Relaxed structures: MgNb3

Biaxial strain was applied to MgNb3 in the (001) plane. Positive strain is tensile. The atoms and the rest of the lattice relaxed, so that the only stress is the imposed one.

MgNb3 (Pm-3n), -1% biaxial strain in the (001) plane, relaxed in PBEsol (VASP):
{"group": "P4_2/mmc", "cell": {"a": 5.174, "c": 5.316}, "sites": [["Mg", "2c", 0, 0.5, 0], ["Nb", "2e", 0, 0, 0.25], ["Nb", "4k", 0.2417, 0.5, 0.5]]}

MgNb3 (Pm-3n), +1% biaxial strain in the (001) plane, relaxed in PBEsol (VASP):
{"group": "P4_2/mmc", "cell": {"a": 5.278, "c": 5.134}, "sites": [["Mg", "2c", 0, 0.5, 0], ["Nb", "2e", 0, 0, 0.25], ["Nb", "4k", 0.2597, 0.5, 0.5]]}

MgNb3 (Pm-3n), +2% biaxial strain in the (001) plane, relaxed in PBEsol (VASP):
{"group": "P4_2/mmc", "cell": {"a": 5.33, "c": 5.09}, "sites": [["Mg", "2c", 0, 0.5, 0], ["Nb", "2e", 0, 0, 0.25], ["Nb", "4k", 0.2631, 0.5, 0.5]]}

MgNb3 (Pm-3n), +2% biaxial strain in the (001) plane, other dimensions held, relaxed in PBEsol (VASP):
{"group": "P4_2/mmc", "cell": {"a": 5.33, "c": 5.226}, "sites": [["Mg", "2c", 0, 0.5, 0], ["Nb", "2e", 0, 0, 0.25], ["Nb", "4k", 0.2585, 0.5, 0.5]]}
